Crystal record: ZrAg5 (F-43m)

This crystal was modelled from ZrCu5 (F-43m) by replacing Cu by Ag.

How was it computed?
Structure relaxed by PBEsol in the program VASP. Also run on that structure: r2SCAN+rVV10 (VASP). Relaxed separately: the machine-learned potential PET-OMat-S and PBE (GPAW).

Computing times, on virtual CPUs of a shared server
Method | k-points | One run
PBEsol (VASP) | 9×9×9 | not given
PBE (GPAW) | 9×9×9 | 2.1 min on 2 CPUs
r2SCAN+rVV10 (VASP) | 9×9×9 | not given
PET-OMat-S | n/a | under 1 s on 1 CPU
One run is the wall time to compute the 6-atom cell from scratch, at fixed geometry with those k-points, plus any analysis of its bands, orbitals and charges, which differs between methods.

The density of states is a broadened average over interpolated bands, and can be 20% or more from the value at the Fermi level itself.

Where are the atoms?
data_ZrAg5
_symmetry_space_group_name_H-M 'F-43m'
_symmetry_Int_Tables_number 216
_cell_length_a 7.54
_cell_length_b 7.54
_cell_length_c 7.54
_cell_angle_alpha 90
_cell_angle_beta 90
_cell_angle_gamma 90
loop_
_atom_site_label
_atom_site_fract_x
_atom_site_fract_y
_atom_site_fract_z
Ag1 0.25 0.25 0.25
Ag2 0.1248 0.1248 0.6248
Zr1 0 0 0

What is known of its stability?
At 0 K, PET-OMat-S finds no imaginary vibration in a supercell of 48 atoms. In PBEsol it is unstable against its elements.

What does the calculation predict?
Property | PBEsol | PET-OMat-S | r2SCAN+rVV10 | PBE
Formation energy (eV/atom) | 0.055 | 0.069 | n/a | 0.070
Volume per atom (Å³) | 17.86 | 18.83 | n/a | 18.88
Bulk modulus (GPa) | n/a | 95 | n/a | n/a
Density of states at E_F (states/eV per atom) | 0.65 | n/a | 0.59 | 0.65

It has no band gap in PBEsol, and the states at the Fermi level are mainly Zr d, Ag d and Ag p.